Mg6STe4Se (C2)

Mg6STe4Se was modelled from Mg6SSe5 (C2/m) by replacing 80% of the Se by Te in an ordered pattern.

VASP relaxed the cell in HSE06, with PBE PAW potentials (Mg, S, Se, Te_GW), a 370 eV cutoff, Gaussian smearing of 0.02 eV, 25% exact exchange screened at 0.2 1/Å, and energies, forces and stresses corrected to twice the k-points along each axis by r2SCAN's change. A copy was also relaxed with r2SCAN (VASP) and the machine-learned potential PET-OMat-S.

Computing times, on virtual CPUs of a shared Intel Xeon server
Method | k-points | One run
HSE06 (VASP) | 2×2×2 | not given
r2SCAN (VASP) | 5×5×4 | not given
GLLB-SC (GPAW) | 5×5×4 | 4.2 min on 2 CPUs
PET-OMat-S | n/a | under 1 s on 1 CPU
One run is the wall time to compute the 12-atom cell from scratch, at fixed geometry with those k-points, plus any analysis of its bands, orbitals and charges, which differs between methods. Semilocal runs correct the energies, forces and stresses of HSE06 (VASP) for a coarse k-mesh, and a single run's time leaves them out.

Spin-orbit coupling is left out of the properties listed below, though the crystal holds Te. The formation energy's elemental references include the S8 molecule. The HSE06 k-mesh is coarse, which can put its gap about 0.1 eV off.

Monoclinic, C2 (No. 5), with a = 7.049 Å, b = 12.202 Å, c = 6.994 Å, β = 109.2°
Mg 4c (0.218, 0.5072, 0.253), 4c (0.239, 0.3407, 0.740), 4c (0.279, 0.1549, 0.252)
S 2b (0, 0.5027, 1/2)
Te 2a (0, 0.9982, 0), 2a (0, 0.3305, 0), 2b (0, 0.1671, 1/2), 2b (0, 0.8332, 1/2)
Se 2a (0, 0.6625, 0)

Band gap (eV): HSE06 gives 1.42, r2SCAN gives 1.29
Formation energy (eV/atom): HSE06 gives −1.094, r2SCAN gives −1.134, PET-OMat-S gives −0.948
Volume per atom (Å³): HSE06 gives 23.67, r2SCAN gives 23.86, PET-OMat-S gives 24.26

In HSE06 the gap is direct; the valence edge is mainly Te p; the conduction edge is mainly Mg s. GLLB-SC in the program GPAW disagrees on the band gap, giving 2.28 eV. Local-orbital PBEsol in the program SIESTA disagrees on the band gap, giving 0.71 eV.

At 0 K, HSE06 finds a vibration that is very soft or unstable.